Relaxed structures: Cu

One point defect at a time was put into pure Cu: Cu vacancy; Cu interstitial; N interstitial. The perfect cell has 27 atoms. Its lattice was held, and the atoms relaxed.

A neutral Cu interstitial in Cu (Fm-3m), 27-atom cell, relaxed in PBEsol (VASP):
{"group": "Fm-3m", "cell": {"a": 10.703}, "sites": [["Cu", "4a", 0, 0, 0], ["Cu", "4b", 0, 0, 0.5], ["Cu", "24e", 0, 0, 0.3019], ["Cu", "32f", 0.1658, 0.1658, 0.3342], ["Cu", "48h", 0, 0.1679, 0.1679]]}
